Relaxed structures: TiSnS4

Biaxial strain was applied to TiSnS4 in the (001) plane. Positive strain is tensile. Indices refer to the conventional cell of the ordered crystal (Pc). The atoms and the rest of the lattice relaxed, so that the only stress is the imposed one.

TiSnS4 (Pc), relaxed in LDA (CP2K):
{"group": "Pc", "cell": {"a": 5.891, "b": 6.24, "c": 6.087, "beta": 97.81}, "sites": [["S", "2a", 0.0896, 0.1647, 0.2894], ["S", "2a", 0.4612, 0.4981, 0.5267], ["S", "2a", 0.589, 0.0467, 0.993], ["S", "2a", 0.8783, 0.3702, 0.6883], ["Sn", "2a", 0.2676, 0.1941, 0.6995], ["Ti", "2a", 0.7144, 0.2983, 0.3032]]}

TiSnS4 (Pc), -1.2% biaxial strain in the (001) plane, relaxed in PBEsol (GPAW):
{"group": "Pc", "cell": {"a": 5.866, "b": 6.23, "c": 6.199, "beta": 97.38}, "sites": [["S", "2a", 0.0914, 0.1625, 0.2952], ["S", "2a", 0.4567, 0.4974, 0.0243], ["S", "2a", 0.5876, 0.0449, 0.996], ["S", "2a", 0.8799, 0.3723, 0.6823], ["Sn", "2a", 0.2722, 0.1922, 0.7001], ["Ti", "2a", 0.7122, 0.2994, 0.3022]]}

TiSnS4 (Pc), -1.2% biaxial strain in the (001) plane, relaxed in LDA (CP2K):
{"group": "Pc", "cell": {"a": 5.823, "b": 6.166, "c": 6.14, "beta": 97.01}, "sites": [["S", "2a", 0.0943, 0.1676, 0.2911], ["S", "2a", 0.456, 0.4969, 0.0277], ["S", "2a", 0.5936, 0.0465, 0.9928], ["S", "2a", 0.8764, 0.3718, 0.6846], ["Sn", "2a", 0.2685, 0.1921, 0.6996], ["Ti", "2a", 0.7112, 0.2977, 0.3042]]}

TiSnS4 (Pc), +1.2% biaxial strain in the (001) plane, relaxed in PBEsol (GPAW):
{"group": "Pc", "cell": {"a": 6.009, "b": 6.381, "c": 6.109, "beta": 99.12}, "sites": [["S", "2a", 0.0805, 0.1547, 0.2942], ["S", "2a", 0.4666, 0.4907, 0.5207], ["S", "2a", 0.5784, 0.0479, 0.9985], ["S", "2a", 0.8851, 0.3696, 0.6885], ["Sn", "2a", 0.271, 0.1957, 0.6993], ["Ti", "2a", 0.7184, 0.303, 0.2988]]}

TiSnS4 (Pc), +1.2% biaxial strain in the (001) plane, relaxed in LDA (CP2K):
{"group": "Pc", "cell": {"a": 5.965, "b": 6.315, "c": 6.037, "beta": 98.67}, "sites": [["S", "2a", 0.0843, 0.1608, 0.2891], ["S", "2a", 0.466, 0.4922, 0.524], ["S", "2a", 0.5843, 0.0479, 0.995], ["S", "2a", 0.8807, 0.369, 0.6915], ["Sn", "2a", 0.2671, 0.1964, 0.6995], ["Ti", "2a", 0.7176, 0.3002, 0.301]]}

TiSnS4 (Pc), +2.4% biaxial strain in the (001) plane, relaxed in PBEsol (GPAW):
{"group": "Pc", "cell": {"a": 6.081, "b": 6.457, "c": 6.079, "beta": 100.03}, "sites": [["S", "2a", 0.0733, 0.1505, 0.2931], ["S", "2a", 0.4692, 0.4815, 0.5162], ["S", "2a", 0.571, 0.0548, 0.0084], ["S", "2a", 0.8902, 0.3657, 0.6912], ["Sn", "2a", 0.2727, 0.1935, 0.6965], ["Ti", "2a", 0.7237, 0.3125, 0.2947]]}

TiSnS4 (Pc), +2.4% biaxial strain in the (001) plane, relaxed in LDA (CP2K):
{"group": "Pc", "cell": {"a": 6.036, "b": 6.39, "c": 5.989, "beta": 99.95}, "sites": [["S", "2a", 0.0801, 0.1555, 0.2924], ["S", "2a", 0.4709, 0.4859, 0.5193], ["S", "2a", 0.5836, 0.05, 0.9919], ["S", "2a", 0.8811, 0.3692, 0.6944], ["Sn", "2a", 0.2646, 0.2036, 0.7045], ["Ti", "2a", 0.7197, 0.2995, 0.2974]]}

TiSnS4 (Pc), +2.4% biaxial strain in the (001) plane, other dimensions held, relaxed in PBEsol (GPAW) (doubtful):
{"group": "Pc", "cell": {"a": 6.08, "b": 6.457, "c": 6.155, "beta": 98.39}, "sites": [["S", "2a", 0.0747, 0.1516, 0.296], ["S", "2a", 0.4714, 0.483, 0.5213], ["S", "2a", 0.568, 0.0552, 0.0092], ["S", "2a", 0.8892, 0.3688, 0.6842], ["Sn", "2a", 0.2736, 0.1882, 0.6934], ["Ti", "2a", 0.7232, 0.3119, 0.296]]}

TiSnS4 (Pc), +2.4% biaxial strain in the (001) plane, other dimensions held, relaxed in LDA (CP2K):
{"group": "Pc", "cell": {"a": 6.035, "b": 6.39, "c": 6.087, "beta": 98.09}, "sites": [["S", "2a", 0.0786, 0.1574, 0.292], ["S", "2a", 0.471, 0.4863, 0.524], ["S", "2a", 0.5747, 0.0519, 0.0041], ["S", "2a", 0.8837, 0.3691, 0.6871], ["Sn", "2a", 0.2705, 0.1907, 0.6944], ["Ti", "2a", 0.7215, 0.3067, 0.2983]]}
